Tetragonal MgCd4Se2Te3 from first principles

The starting structure is that of CdTe (F-43m), with 2/5 of the Te replaced by Se and 1/5 of the Cd replaced by Mg in one ordered arrangement.

Method
The geometry is from PBEsol (Quantum ESPRESSO, 45 Ry cutoff) under symmetry constraints. Single-point runs followed with the hybrid HSE06 (VASP). Values from r2SCAN+SOC (VASP) and the machine-learned potential PET-MAD-S 1.6 follow a separate relaxation.

Computing times, on virtual CPUs of a shared server
Method | k-points | One run
PBEsol (Quantum ESPRESSO) | 6×6×6 | 2.5 min on 8 CPUs
r2SCAN+SOC (VASP) | 6×6×6 | not given
HSE06 (VASP) | 3×3×3 | not given
PET-MAD-S 1.6 | n/a | under 1 s on 1 CPU
One run is the wall time to compute the 10-atom cell from scratch, at fixed geometry with those k-points, plus any analysis of its bands, orbitals and charges, which differs between methods.

Structure
The crystal is tetragonal (I-4m2). Its primitive cell in extended XYZ format, in Å:
10
Lattice="0 -4.4901 0 -4.4901 0 0 2.245 -2.245 -15.528" pbc="T T T"
Mg 0 0 0
Se -2.245 -4.49 -14.223
Se -2.245 -4.49 -1.305
Cd 0 -4.49 -6.09
Cd -2.245 -2.245 -9.438
Cd 0 -4.49 -12.781
Cd -2.245 -2.245 -2.747
Te 0 -2.245 -11.109
Te 0 -2.245 -4.419
Te -2.245 -4.49 -7.764

Mg has 4 Se at 2.60 Å.

Stability
At 0 K, PET-MAD-S 1.6 finds no imaginary vibration in a supercell of 40 atoms.

Properties
Band gap (eV): PBEsol gives 0.68, HSE06 gives 1.65, r2SCAN+SOC gives 1.00
Formation energy (eV/atom): PBEsol gives −0.561, PET-MAD-S 1.6 gives −0.781
Volume per atom (Å³): PBEsol gives 31.31, r2SCAN+SOC gives 31.96, PET-MAD-S 1.6 gives 31.96
Bulk modulus (GPa): PET-MAD-S 1.6 gives 41

In PBEsol the gap is direct; the valence edge is mainly Te p. Local-orbital RPBE in the program SIESTA disagrees on the volume per atom, giving 34.52 Å³.